Relaxed structures: C2N2Se3

Hydrostatic pressure was applied to C2N2Se3. The atoms and the lattice relaxed at each pressure.

C2N2Se3 (Pnma), relaxed in r2SCAN+D3(BJ) (our DFT code):
{"group": "Pnma", "cell": {"a": 9.925, "b": 13.382, "c": 4.439}, "sites": [["C", "8d", 0.2099, 0.6047, 0.987], ["N", "8d", 0.1925, 0.0982, 0.6301], ["Se", "4c", 0.0392, 0.25, 0.002], ["Se", "8d", 0.0583, 0.6123, 0.7516]]}

C2N2Se3 (Pnma), relaxed in rVV10 (our DFT code):
{"group": "Pnma", "cell": {"a": 10.025, "b": 13.443, "c": 4.384}, "sites": [["C", "8d", 0.2152, 0.6046, 0.9839], ["N", "8d", 0.1853, 0.0996, 0.6237], ["Se", "4c", 0.037, 0.25, 0.991], ["Se", "8d", 0.0604, 0.6102, 0.7494]]}

C2N2Se3 (Pnma), relaxed in r2SCAN+D4 (our DFT code):
{"group": "Pnma", "cell": {"a": 9.938, "b": 13.414, "c": 4.463}, "sites": [["C", "8d", 0.2104, 0.6047, 0.9868], ["N", "8d", 0.1921, 0.0982, 0.6288], ["Se", "4c", 0.0383, 0.25, 0.0018], ["Se", "8d", 0.0587, 0.6125, 0.753]]}

C2N2Se3 (Pnma), relaxed in LDA (CP2K):
{"group": "Pnma", "cell": {"a": 9.809, "b": 12.959, "c": 4.198}, "sites": [["C", "8d", 0.2212, 0.6053, 0.9852], ["N", "8d", 0.1753, 0.1017, 0.6239], ["Se", "4c", 0.0327, 0.25, 0.9737], ["Se", "8d", 0.064, 0.6083, 0.752]]}

C2N2Se3 (Pnma), at 1 GPa, relaxed in r2SCAN+D3(BJ) (our DFT code):
{"group": "Pnma", "cell": {"a": 9.748, "b": 13.13, "c": 4.321}, "sites": [["C", "8d", 0.2053, 0.6043, 0.9893], ["N", "8d", 0.1968, 0.0982, 0.6415], ["Se", "4c", 0.0485, 0.25, 0.0039], ["Se", "8d", 0.053, 0.611, 0.7421]]}

C2N2Se3 (Pnma), at 1 GPa, relaxed in rVV10 (our DFT code):
{"group": "Pnma", "cell": {"a": 9.835, "b": 13.201, "c": 4.298}, "sites": [["C", "8d", 0.2091, 0.6042, 0.987], ["N", "8d", 0.1918, 0.0996, 0.6379], ["Se", "4c", 0.0478, 0.25, 0.9957], ["Se", "8d", 0.0545, 0.6092, 0.7387]]}

C2N2Se3 (Pnma), at 1 GPa, relaxed in r2SCAN+D4 (our DFT code):
{"group": "Pnma", "cell": {"a": 9.767, "b": 13.157, "c": 4.333}, "sites": [["C", "8d", 0.206, 0.6043, 0.9889], ["N", "8d", 0.1961, 0.0982, 0.6399], ["Se", "4c", 0.0472, 0.25, 0.0037], ["Se", "8d", 0.0537, 0.6111, 0.743]]}

C2N2Se3 (Pnma), at 1 GPa, relaxed in LDA (CP2K):
{"group": "Pnma", "cell": {"a": 9.653, "b": 12.759, "c": 4.114}, "sites": [["C", "8d", 0.2155, 0.6054, 0.9881], ["N", "8d", 0.1812, 0.1022, 0.6376], ["Se", "4c", 0.0428, 0.25, 0.9777], ["Se", "8d", 0.0588, 0.6077, 0.7411]]}

C2N2Se3 (Pnma), at 2 GPa, relaxed in r2SCAN+D3(BJ) (our DFT code):
{"group": "Pnma", "cell": {"a": 9.624, "b": 12.947, "c": 4.244}, "sites": [["C", "8d", 0.2024, 0.604, 0.9902], ["N", "8d", 0.1995, 0.0981, 0.6487], ["Se", "4c", 0.0547, 0.25, 0.0041], ["Se", "8d", 0.0495, 0.6101, 0.7354]]}

C2N2Se3 (Pnma), at 2 GPa, relaxed in rVV10 (our DFT code):
{"group": "Pnma", "cell": {"a": 9.685, "b": 13.016, "c": 4.247}, "sites": [["C", "8d", 0.2048, 0.6039, 0.9888], ["N", "8d", 0.1964, 0.0994, 0.6475], ["Se", "4c", 0.0558, 0.25, 0.9978], ["Se", "8d", 0.0501, 0.6086, 0.7315]]}

C2N2Se3 (Pnma), at 2 GPa, relaxed in r2SCAN+D4 (our DFT code):
{"group": "Pnma", "cell": {"a": 9.64, "b": 12.972, "c": 4.253}, "sites": [["C", "8d", 0.2031, 0.604, 0.9901], ["N", "8d", 0.1988, 0.0981, 0.6475], ["Se", "4c", 0.0534, 0.25, 0.0041], ["Se", "8d", 0.0503, 0.6102, 0.7363]]}

C2N2Se3 (Pnma), at 2 GPa, relaxed in LDA (CP2K):
{"group": "Pnma", "cell": {"a": 9.465, "b": 12.575, "c": 4.095}, "sites": [["C", "8d", 0.208, 0.6051, 0.9907], ["N", "8d", 0.1895, 0.1017, 0.6509], ["Se", "4c", 0.055, 0.25, 0.9817], ["Se", "8d", 0.0517, 0.6075, 0.7325]]}

C2N2Se3 (Pnma), at 3 GPa, relaxed in r2SCAN+D3(BJ) (our DFT code):
{"group": "Pnma", "cell": {"a": 9.525, "b": 12.804, "c": 4.185}, "sites": [["C", "8d", 0.2005, 0.6039, 0.9911], ["N", "8d", 0.2013, 0.0978, 0.6543], ["Se", "4c", 0.0592, 0.25, 0.0035], ["Se", "8d", 0.0471, 0.6096, 0.7306]]}

C2N2Se3 (Pnma), at 3 GPa, relaxed in rVV10 (our DFT code):
{"group": "Pnma", "cell": {"a": 9.555, "b": 12.864, "c": 4.213}, "sites": [["C", "8d", 0.2012, 0.6036, 0.99], ["N", "8d", 0.2003, 0.099, 0.6552], ["Se", "4c", 0.0624, 0.25, 0.9987], ["Se", "8d", 0.0464, 0.6083, 0.726]]}

C2N2Se3 (Pnma), at 3 GPa, relaxed in r2SCAN+D4 (our DFT code):
{"group": "Pnma", "cell": {"a": 9.535, "b": 12.824, "c": 4.196}, "sites": [["C", "8d", 0.2009, 0.6038, 0.9909], ["N", "8d", 0.2008, 0.0978, 0.6535], ["Se", "4c", 0.0583, 0.25, 0.004], ["Se", "8d", 0.0476, 0.6096, 0.7312]]}

C2N2Se3 (Pnma), at 3 GPa, relaxed in LDA (CP2K):
{"group": "Pnma", "cell": {"a": 9.367, "b": 12.441, "c": 4.058}, "sites": [["C", "8d", 0.2049, 0.6049, 0.991], ["N", "8d", 0.1927, 0.1015, 0.6568], ["Se", "4c", 0.0606, 0.25, 0.9826], ["Se", "8d", 0.0488, 0.6071, 0.7265]]}
